Relaxed structures: Fe2ZrSi2

Films of Fe2ZrSi2 with (100) faces were cut to different thicknesses. Each has the bulk's composition, and bare surfaces. Indices refer to the conventional cell of the ordered crystal (I4/mmm). The in-plane lattice was held at the bulk's, and all atoms relaxed.

The (100) surface of Fe2ZrSi2 (I4/mmm), 3.8 Å film, spin-polarized, relaxed in PBEsol (VASP):
10
Lattice="9.2612 0 0 0 3.8071 0 0 0 14.9036" pbc="T T F"
Si 1.255 1.904 6.046
Si 8.006 1.904 6.046
Fe 2.358 0 6.76
Fe 6.903 0 6.76
Zr 4.631 1.904 7.271
Zr 0 0 7.633
Fe 2.273 1.904 8.143
Fe 6.989 1.904 8.143
Si 3.375 0 8.858
Si 5.886 0 8.858

The (100) surface of Fe2ZrSi2 (I4/mmm), 5.7 Å film, spin-polarized, relaxed in PBEsol (VASP):
15
Lattice="9.2612 0 0 0 3.8071 0 0 0 16.8072" pbc="T T F"
Si 1.199 1.904 6.429
Si 8.062 1.904 6.429
Fe 2.403 0 6.474
Fe 6.858 0 6.474
Zr 4.631 1.904 6.742
Zr 0 0 8.404
Si 3.438 0 8.404
Si 5.823 0 8.404
Fe 2.297 1.904 8.404
Fe 6.964 1.904 8.404
Zr 4.631 1.904 10.065
Fe 2.403 0 10.333
Fe 6.858 0 10.333
Si 1.199 1.904 10.378
Si 8.062 1.904 10.378

The (100) surface of Fe2ZrSi2 (I4/mmm), 7.6 Å film, spin-polarized, relaxed in PBEsol (VASP):
20
Lattice="9.2612 0 0 0 3.8071 0 0 0 18.7108" pbc="T T F"
Si 1.215 1.904 6.388
Si 8.046 1.904 6.388
Fe 2.461 0 6.504
Fe 6.8 0 6.504
Zr 4.631 1.904 6.764
Zr 0 0 8.36
Fe 2.325 1.904 8.361
Fe 6.936 1.904 8.361
Si 3.455 0 8.486
Si 5.806 0 8.486
Si 1.176 1.904 10.224
Si 8.086 1.904 10.224
Fe 2.305 0 10.349
Fe 6.956 0 10.349
Zr 4.631 1.904 10.35
Zr 0 0 11.947
Fe 2.17 1.904 12.207
Fe 7.091 1.904 12.207
Si 3.416 0 12.323
Si 5.846 0 12.323
